Relaxed structures: NiPtTe10

Biaxial strain was applied to NiPtTe10 in the (001) plane. Positive strain is tensile. Indices refer to the conventional cell of the ordered crystal (C2/m). The atoms and the rest of the lattice relaxed, so that the only stress is the imposed one.

NiPtTe10 (C2/m), -2% biaxial strain in the (001) plane, relaxed in r2SCAN:
{"group": "C2/m", "cell": {"a": 10.2, "b": 7.977, "c": 9.793, "beta": 120.15}, "sites": [["Ni", "2a", 0, 0, 0], ["Pt", "2b", 0, 0.5, 0], ["Te", "4f", 0.25, 0.25, 0.5], ["Te", "4i", 0.0148, 0.5, 0.2855], ["Te", "4i", 0.0152, 0, 0.2749], ["Te", "8j", 0.1986, 0.2431, 0.1092]]}

NiPtTe10 (C2/m), -2% biaxial strain in the (001) plane, relaxed in PBEsol:
{"group": "C2/m", "cell": {"a": 9.982, "b": 7.902, "c": 9.418, "beta": 119.61}, "sites": [["Ni", "2a", 0, 0, 0], ["Pt", "2b", 0, 0.5, 0], ["Te", "4f", 0.25, 0.25, 0.5], ["Te", "4i", 0.0014, 0, 0.2729], ["Te", "4i", 0.0038, 0.5, 0.2873], ["Te", "8j", 0.2016, 0.2424, 0.1191]]}

NiPtTe10 (C2/m), -1% biaxial strain in the (001) plane, relaxed in r2SCAN:
{"group": "C2/m", "cell": {"a": 10.305, "b": 8.059, "c": 9.807, "beta": 120.91}, "sites": [["Ni", "2a", 0, 0, 0], ["Pt", "2b", 0, 0.5, 0], ["Te", "4f", 0.25, 0.25, 0.5], ["Te", "4i", 0.0155, 0.5, 0.2851], ["Te", "4i", 0.0163, 0, 0.2745], ["Te", "8j", 0.1982, 0.2434, 0.1085]]}

NiPtTe10 (C2/m), -1% biaxial strain in the (001) plane, relaxed in PBEsol:
{"group": "C2/m", "cell": {"a": 10.083, "b": 7.983, "c": 9.433, "beta": 120.52}, "sites": [["Ni", "2a", 0, 0, 0], ["Pt", "2b", 0, 0.5, 0], ["Te", "4f", 0.25, 0.25, 0.5], ["Te", "4i", 0.0025, 0, 0.2725], ["Te", "4i", 0.0043, 0.5, 0.2867], ["Te", "8j", 0.2016, 0.2427, 0.1186]]}

NiPtTe10 (C2/m), +1% biaxial strain in the (001) plane, relaxed in r2SCAN:
{"group": "C2/m", "cell": {"a": 10.515, "b": 8.222, "c": 9.824, "beta": 122.32}, "sites": [["Ni", "2a", 0, 0, 0], ["Pt", "2b", 0, 0.5, 0], ["Te", "4f", 0.25, 0.25, 0.5], ["Te", "4i", 0.2321, 0, 0.7152], ["Te", "4i", 0.2444, 0.5, 0.726], ["Te", "8j", 0.0902, 0.2441, 0.8929]]}

NiPtTe10 (C2/m), +1% biaxial strain in the (001) plane, relaxed in PBEsol:
{"group": "C2/m", "cell": {"a": 10.288, "b": 8.144, "c": 9.454, "beta": 122.37}, "sites": [["Ni", "2a", 0, 0, 0], ["Pt", "2b", 0, 0.5, 0], ["Te", "4f", 0.25, 0.25, 0.5], ["Te", "4i", 0.004, 0, 0.2717], ["Te", "4i", 0.005, 0.5, 0.2859], ["Te", "8j", 0.2018, 0.2434, 0.1182]]}

NiPtTe10 (C2/m), +2% biaxial strain in the (001) plane, relaxed in r2SCAN:
{"group": "C2/m", "cell": {"a": 10.619, "b": 8.303, "c": 9.778, "beta": 122.53}, "sites": [["Ni", "2a", 0, 0, 0], ["Pt", "2b", 0, 0.5, 0], ["Te", "4f", 0.25, 0.25, 0.5], ["Te", "4i", 0.2326, 0, 0.715], ["Te", "4i", 0.2453, 0.5, 0.726], ["Te", "8j", 0.0904, 0.2445, 0.8937]]}

NiPtTe10 (C2/m), +2% biaxial strain in the (001) plane, relaxed in PBEsol:
{"group": "C2/m", "cell": {"a": 10.39, "b": 8.225, "c": 9.459, "beta": 123.28}, "sites": [["Ni", "2a", 0, 0, 0], ["Pt", "2b", 0, 0.5, 0], ["Te", "4f", 0.25, 0.25, 0.5], ["Te", "4i", 0.0045, 0, 0.2714], ["Te", "4i", 0.0052, 0.5, 0.2857], ["Te", "8j", 0.202, 0.2438, 0.1184]]}

NiPtTe10 (C2/m), +2% biaxial strain in the (001) plane, other dimensions held, relaxed in r2SCAN:
{"group": "C2/m", "cell": {"a": 10.618, "b": 8.303, "c": 9.876, "beta": 122.15}, "sites": [["Ni", "2a", 0, 0, 0], ["Pt", "2b", 0, 0.5, 0], ["Te", "4f", 0.25, 0.25, 0.5], ["Te", "4i", 0.0203, 0.5, 0.2859], ["Te", "4i", 0.0227, 0, 0.2757], ["Te", "8j", 0.1941, 0.2443, 0.1036]]}

NiPtTe10 (C2/m), +2% biaxial strain in the (001) plane, other dimensions held, relaxed in PBEsol:
{"group": "C2/m", "cell": {"a": 10.39, "b": 8.225, "c": 9.498, "beta": 121.95}, "sites": [["Ni", "2a", 0, 0, 0], ["Pt", "2b", 0, 0.5, 0], ["Te", "4f", 0.25, 0.25, 0.5], ["Te", "4i", 0.0081, 0, 0.2734], ["Te", "4i", 0.0083, 0.5, 0.287], ["Te", "8j", 0.1986, 0.2435, 0.1146]]}
